Relaxed structures: NbWSe4

One point defect at a time was put into NbWSe4: W vacancy; Se-on-W antisite; Nb-on-W antisite. The perfect cell has 24 atoms. Its lattice was held, and the atoms relaxed.

A neutral W vacancy in NbWSe4 (P-6m2), 24-atom cell, relaxed in PBE+D3(BJ) (GPAW):
{"group": "P-6m2", "cell": {"a": 6.691, "c": 12.64}, "sites": [["Nb", "1c", "1/3", "2/3", 0], ["Nb", "3j", 0.3377, 0.1689, 0], ["Se", "2g", 0, 0, 0.1331], ["Se", "2h", "1/3", "2/3", 0.3722], ["Se", "6n", 0.001, 0.5005, 0.136], ["Se", "6n", 0.3356, 0.1678, 0.3691], ["W", "3k", 0.5059, 0.0118, 0.5]]}

A neutral Se-on-W antisite in NbWSe4 (P-6m2), 24-atom cell, relaxed in PBE+D3(BJ) (GPAW):
{"group": "Amm2", "cell": {"a": 12.64, "b": 6.691, "c": 11.589}, "sites": [["Nb", "2b", 0.5, 0, 0.3362], ["Nb", "2b", 0.5, 0, 0.8367], ["Nb", "4e", 0.5, 0.2499, 0.5838], ["Se", "2a", 0, 0, 0.6046], ["Se", "4c", 0.1297, 0, 0.3422], ["Se", "4c", 0.1304, 0, 0.8405], ["Se", "4c", 0.3655, 0, 0.1689], ["Se", "4c", 0.3661, 0, 0.6688], ["Se", "8f", 0.1386, 0.228, 0.0889], ["Se", "8f", 0.3641, 0.25, 0.9182], ["W", "2a", 0, 0, 0.1749], ["W", "4d", 0, 0.2374, 0.9257]]}
